Relaxed structures: SrTeO4

One point defect at a time was put into SrTeO4: O vacancy; Sr vacancy; O interstitial. The perfect cell has 24 atoms. Its lattice was held, and the atoms relaxed.

SrTeO4 (I41/a), relaxed in r2SCAN (VASP):
{"group": "I4_1/a", "origin": 2, "cell": {"a": 5.472, "c": 11.926}, "sites": [["O", "16f", 0.1517, 0.4867, 0.2077], ["Sr", "4b", 0, 0.25, 0.625], ["Te", "4a", 0, 0.25, 0.125]]}

SrTeO4 (I41/a), relaxed in PBEsol (VASP):
{"group": "I4_1/a", "origin": 2, "cell": {"a": 5.457, "c": 11.814}, "sites": [["O", "16f", 0.1572, 0.4869, 0.7092], ["Sr", "4a", 0, 0.25, 0.125], ["Te", "4b", 0, 0.25, 0.625]]}

A neutral O vacancy in SrTeO4 (I41/a), 24-atom cell, relaxed in r2SCAN (VASP):
23
Lattice="2.736 -2.736 5.963 2.736 -2.736 -5.963 5.4721 5.4721 0" pbc="T T T"
O 6.745 0.858 -4.894
Sr 2.831 -0.119 -3.01
Te 5.474 2.739 -2.973
Sr 8.213 -0.015 -2.948
O 4.713 -1.364 -2.084
O 6.322 1.472 -1.966
O 3.501 1.433 -1.061
O 1.968 -1.441 -0.959
O 7.501 -1.537 -0.938
O 9.136 1.454 -0.944
Te 2.776 -2.747 0.034
Sr 5.489 -0.059 -0.046
Te 2.77 2.618 0.132
Sr 5.452 5.344 0.105
O 6.678 -3.526 0.803
O 6.914 1.897 0.97
O 4.014 -1.89 1.078
O 3.733 1.043 1.697
O 6.869 -0.81 2.05
O 9.487 0.827 1.979
O 1.375 -0.763 2.062
Te 2.815 -0.027 2.985
O 7.485 1.383 3.943

A neutral O vacancy in SrTeO4 (I41/a), 24-atom cell, relaxed in PBEsol (VASP):
23
Lattice="2.7284 -2.7284 5.907 2.7284 -2.7284 -5.907 5.4569 5.4569 0" pbc="T T T"
O 3.908 -0.815 -5.11
O 6.714 0.9 -4.812
Sr 2.821 -0.12 -2.98
Te 5.461 2.723 -2.951
Sr 8.198 -0.019 -2.915
O 4.679 -1.351 -2.052
O 6.343 1.465 -1.931
O 3.534 1.428 -1.073
O 1.945 -1.428 -0.957
O 9.15 1.46 -0.952
O 7.461 -1.56 -0.949
Sr 5.487 -0.067 -0.055
Te 2.772 -2.738 0.043
Sr 5.432 5.32 0.104
Te 2.772 2.59 0.153
O 6.889 1.864 0.976
O 4.001 -1.845 1.101
O 3.715 1.082 1.651
O 9.459 0.86 1.938
O 1.361 -0.791 2.033
O 6.84 -0.837 2.011
Te 2.803 -0.025 2.956
O 7.45 1.381 3.916

A neutral Sr vacancy in SrTeO4 (I41/a), 24-atom cell, spin-polarized, relaxed in r2SCAN (VASP):
23
Lattice="2.736 -2.736 5.963 2.736 -2.736 -5.963 5.4721 5.4721 0" pbc="T T T"
O 6.195 0.842 -5.291
O 3.945 -1.019 -5.036
Te 5.472 2.736 -2.9
Te 5.472 -2.736 -2.415
O 6.348 1.452 -1.968
O 4.303 -1.382 -1.793
O 4.18 -3.772 -1.131
O 6.765 -1.7 -1.131
O 1.831 -1.373 -0.998
O 3.641 1.373 -0.998
Te 3.125 -2.445 -0.276
Sr 5.589 0.312 0.148
Sr 5.355 5.16 0.148
O 7.485 1.894 0.672
O 4.263 -1.717 0.927
O 6.906 -0.771 2.014
O 9.51 0.771 2.014
O 1.786 -0.78 2.148
O 3.686 0.78 2.148
Sr 5.472 -2.736 2.848
O 7.332 1.284 3.995
O 3.905 -1.354 4.17
Te 5.083 -0.291 5.687

A neutral Sr vacancy in SrTeO4 (I41/a), 24-atom cell, spin-polarized, relaxed in PBEsol (VASP):
23
Lattice="2.7284 -2.7284 5.907 2.7284 -2.7284 -5.907 5.4569 5.4569 0" pbc="T T T"
O 6.202 0.872 -5.216
O 3.945 -1.008 -4.972
Te 5.457 2.728 -2.845
Te 5.457 -2.728 -2.409
O 6.373 1.439 -1.927
O 4.274 -1.369 -1.766
O 4.161 -3.792 -1.144
O 6.753 -1.665 -1.144
O 1.787 -1.378 -1.015
O 3.669 1.378 -1.015
Te 3.088 -2.46 -0.273
Sr 5.564 0.291 0.155
Sr 5.349 5.166 0.155
O 7.44 1.857 0.691
O 4.24 -1.72 0.935
O 6.883 -0.786 1.996
O 9.487 0.786 1.996
O 1.773 -0.784 2.087
O 3.684 0.784 2.087
Sr 5.457 -2.728 2.823
O 7.27 1.29 3.98
O 3.911 -1.36 4.141
Te 5.097 -0.269 5.634

A neutral O interstitial in SrTeO4 (I41/a), 24-atom cell, relaxed in r2SCAN (VASP):
25
Lattice="2.736 -2.736 5.963 2.736 -2.736 -5.963 5.4721 5.4721 0" pbc="T T T"
O 3.976 -0.995 -4.953
O 6.794 0.704 -4.871
Te 5.262 -2.748 -2.985
Te 5.488 2.675 -3.045
O 4.671 -1.292 -2.065
O 6.358 1.453 -2.008
O 9.176 1.747 -1.191
O 1.825 -1.372 -1.007
O 3.596 1.234 -0.911
O 7.473 -1.8 -0.836
O 8.03 -0.462 -0.595
Te 2.716 -2.651 -0.065
Sr 10.695 -0.091 -0.091
Sr 5.629 -0.086 -0.037
Te 2.837 2.314 0.337
O 6.953 1.899 0.912
O 3.981 -1.839 0.969
O 3.719 0.919 1.83
O 1.316 -0.893 1.948
O 9.493 0.8 1.927
O 6.879 -0.932 2.038
Sr 5.367 -2.727 2.973
Sr 5.506 2.677 2.983
O 3.554 -1.214 3.873
O 7.382 1.239 3.867

A neutral O interstitial in SrTeO4 (I41/a), 24-atom cell, relaxed in PBEsol (VASP):
25
Lattice="2.7284 -2.7284 5.907 2.7284 -2.7284 -5.907 5.4569 5.4569 0" pbc="T T T"
O 3.924 -1.027 -4.883
O 6.776 0.729 -4.797
Te 5.496 2.661 -3.026
Te 5.185 -2.751 -2.912
O 4.613 -1.249 -2.021
O 6.39 1.452 -1.963
O 3.731 -3.704 -1.25
O 1.789 -1.363 -1.032
O 3.604 1.228 -0.899
O 7.445 -1.761 -0.823
O 8.011 -0.452 -0.588
Te 2.712 -2.635 -0.088
Sr 10.664 -0.105 -0.095
Sr 5.617 -0.078 -0.036
Te 2.818 2.292 0.373
O 3.994 -1.824 0.944
O 6.954 1.864 0.905
O 3.684 0.931 1.839
O 1.321 -0.948 1.89
O 9.49 0.826 1.886
O 6.874 -0.964 2.001
Sr 5.341 -2.693 2.945
Sr 5.489 2.64 2.943
O 7.347 1.232 3.828
O 3.565 -1.194 3.865
